Hexagonal Re2Nb3P5 from first principles

Re2Nb3P5 was built from W2Mo3P5 (P-6m2; itself made from MoP by substitution) by replacing Mo by Nb, then replacing W by Re.

Structure relaxed by PBEsol in the program GPAW. Relaxed separately: the machine-learned potential PET-OMat-S.

Computing times, on virtual CPUs of a shared server
Method | k-points | One run
PBEsol (GPAW) | 11×11×2 | 2.6 min on 2 CPUs
r2SCAN+rVV10 (VASP) | 11×11×2 | not given
HSE06 (VASP) | 6×6×1 | not given
PET-OMat-S | n/a | under 1 s on 1 CPU
One run is the wall time to compute the 10-atom cell from scratch, at fixed geometry with those k-points, plus any analysis of its bands, orbitals and charges, which differs between methods.

The density of states is a broadened average over interpolated bands, and can be 20% or more from the value at the Fermi level itself. The formation energy's elemental references include orthorhombic P.

Method | Formation energy (eV/atom) | Volume per atom (Å³) | Bulk modulus (GPa) | Density of states at E_F (states/eV per atom)
PBEsol | −0.752 | 14.79 | n/a | 0.55
PET-OMat-S | −0.668 | 15.25 | 198 | n/a

It has no band gap in PBEsol, and the states at the Fermi level are mainly Re d and Nb d.

At 0 K, PET-OMat-S finds no imaginary vibration in a supercell of 40 atoms.

The crystal is hexagonal (P-6m2). Its primitive cell in POSCAR format:
Re2Nb3P5
1.0
1.631 2.8249 0
-3.262 0 0
0 0 16.045
P Nb Re
5 3 2
Direct
0.6667 0.3333 0.7937
0.6667 0.3333 0
0.6667 0.3333 0.2063
0.6667 0.3333 0.3973
0.6667 0.3333 0.6027
0 0 0.8954
0 0 0.1046
0 0 0.5
0 0 0.698
0 0 0.302